Tetragonal Mg3Pt2In from first principles

This crystal was modelled from Mg3Au2In (P4/mmm) by replacing Au by Pt.

Method
The geometry is from r2SCAN (our DFT code, 500 eV cutoff) under symmetry constraints. Values from the hybrid HSE06 (our DFT code), PBEsol (VASP) and the machine-learned potential MACE-MPA-0 follow a separate relaxation.

Computing times, on virtual CPUs of a shared AMD EPYC server
Method | k-points | One run
r2SCAN (our DFT code) | 10×10×4 | 44 s on 1 CPU
r2SCAN (VASP) | 10×10×4 | not given
PBEsol (VASP) | 10×10×4 | not given
r2SCAN+SOC (our DFT code) | 10×10×4 | 78 s on 2 CPUs
HSE06 (our DFT code) | 8×8×3 | 39 s on 2 CPUs
MACE-MPA-0 | n/a | under 1 s on 1 CPU
One run is the wall time to compute the 6-atom cell from scratch, at fixed geometry with those k-points, plus any analysis of its bands, orbitals and charges, which differs between methods.

The cell's proportions changed by 29% as it relaxed. HSE06 tends to make a metal's bands too wide and its moments too large, so a GGA is often nearer to measurement. The density of states is a broadened average over interpolated bands, and can be 20% or more from the value at the Fermi level itself.

Structure
The crystal is tetragonal (P4/mmm). Its primitive cell in POSCAR format:
Mg3Pt2In
1.0
3.0193 0 0
0 3.0193 0
0 0 11.6859
Mg In Pt
3 1 2
Direct
0 0 0
0 0 0.2904
0 0 0.7096
0.5 0.5 0.5
0.5 0.5 0.1481
0.5 0.5 0.8519

Properties
Property | r2SCAN | HSE06 | PBEsol | MACE-MPA-0
Formation energy (eV/atom) | −0.670 | −0.721 | −0.608 | −0.618
Volume per atom (Å³) | 17.75 | 17.67 | 17.55 | 18.22
Bulk modulus (GPa) | n/a | 81 | 80 | 68
Density of states at E_F (states/eV per atom) | 0.26 | 0.23 | 0.27 | n/a
Shear modulus (GPa) | n/a | n/a | 39 | 24
Debye temperature from elasticity (K) | n/a | n/a | 264 | 210
Highest phonon at Γ (cm⁻¹) | 321 | 310 | n/a | 279

It has no band gap in r2SCAN. It has none in HSE06 either.

Stability
At 0 K, r2SCAN finds no imaginary vibration at the zone centre.